Relaxed structures: MnCoPt2Ni2

Films of MnCoPt2Ni2 with (001) faces were cut to different thicknesses. Each has the bulk's composition, and bare surfaces. Indices refer to the conventional cell of the ordered crystal (P2/m). The in-plane lattice was held at the bulk's, and all atoms relaxed.

The (001) surface of MnCoPt2Ni2 (P2/m), 6.3 Å film, spin-polarized, relaxed in r2SCAN:
6
Lattice="4.4376 0 0 0 2.7138 0 0 0 17.1311" pbc="T T F"
Pt 1.44 0 6.476
Ni 3.632 1.357 6.521
Mn 4.332 0 8.566
Co 2.113 1.357 8.566
Ni 0.593 1.357 10.61
Pt 2.786 0 10.655

The (001) surface of MnCoPt2Ni2 (P2/m), 6.3 Å film, spin-polarized, relaxed in PBEsol:
6
Lattice="4.4148 0 0 0 2.6604 0 0 0 17.1311" pbc="T T F"
Pt 1.407 0 6.5
Ni 3.596 1.33 6.55
Mn 4.309 0 8.566
Co 2.102 1.33 8.566
Pt 2.797 0 10.631
Ni 0.608 1.33 10.581

The (001) surface of MnCoPt2Ni2 (P2/m), 19.0 Å film, spin-polarized, relaxed in r2SCAN:
18
Lattice="4.4376 0 0 0 2.7138 0 0 0 29.8264" pbc="T T F"
Pt 1.589 0 6.381
Ni 3.782 1.357 6.427
Mn 0.039 0 8.468
Co 2.259 1.357 8.464
Pt 2.914 0 10.572
Ni 0.698 1.357 10.57
Pt 1.268 0 12.814
Ni 3.482 1.357 12.814
Mn 4.12 0 14.913
Co 1.901 1.357 14.913
Pt 2.534 0 17.013
Ni 0.319 1.357 17.013
Pt 0.887 0 19.254
Ni 3.104 1.357 19.257
Mn 3.763 0 21.358
Co 1.542 1.357 21.363
Pt 2.213 0 23.445
Ni 0.02 1.357 23.4

The (001) surface of MnCoPt2Ni2 (P2/m), 19.0 Å film, spin-polarized, relaxed in PBEsol:
18
Lattice="4.4148 0 0 0 2.6604 0 0 0 29.8264" pbc="T T F"
Pt 1.408 0 6.496
Ni 3.602 1.33 6.552
Mn 4.314 0 8.563
Co 2.107 1.33 8.552
Pt 2.813 0 10.628
Ni 0.601 1.33 10.629
Pt 1.187 0 12.848
Ni 3.399 1.33 12.851
Mn 4.098 0 14.913
Co 1.891 1.33 14.913
Pt 2.596 0 16.979
Ni 0.383 1.33 16.975
Pt 0.969 0 19.198
Ni 3.182 1.33 19.198
Mn 3.883 0 21.263
Co 1.675 1.33 21.275
Pt 2.374 0 23.33
Ni 0.18 1.33 23.275
